Computed properties of RbLaZr2S6 (P4/mmm)

RbLaZr2S6 was derived from RbLaTi2S6 (P4/mmm; itself made from BaTiO3 by substitution) by replacing Ti by Zr.

Structure relaxed by PBEsol in the program GPAW. Relaxed separately: the machine-learned potential SevenNet-l3i5.

Computing times, on virtual CPUs of a shared server
Method | k-points | One run
PBEsol (GPAW) | 7×7×4 | 4.8 min on 2 CPUs
SevenNet-l3i5 | n/a | 1 s on 1 CPU
One run is the wall time to compute the 10-atom cell from scratch, at fixed geometry with those k-points, plus any analysis of its bands, orbitals and charges, which differs between methods.

A machine-learned potential finds that this structure, once disturbed, distorts and gains at least 100 meV per atom. The formation energy's elemental references include the S8 molecule.

data_RbLaZr2S6
_symmetry_space_group_name_H-M 'P4/mmm'
_symmetry_Int_Tables_number 123
_cell_length_a 4.943
_cell_length_b 4.943
_cell_length_c 9.863
_cell_angle_alpha 90
_cell_angle_beta 90
_cell_angle_gamma 90
loop_
_atom_site_label
_atom_site_fract_x
_atom_site_fract_y
_atom_site_fract_z
S1 0 0 0
S2 0 0.5 0.2118
S3 0 0 0.5
Zr1 0 0 0.2489
Rb1 0.5 0.5 0.5
La1 0.5 0.5 0

Property | PBEsol | SevenNet-l3i5
Band gap (eV) | 0.13 | n/a
Formation energy (eV/atom) | −1.647 | −1.571
Volume per atom (Å³) | 24.10 | 25.17
Bulk modulus (GPa) | n/a | 76

At 0 K, SevenNet-l3i5 finds it unstable, with imaginary vibration at the zone centre (down to 94i cm⁻¹).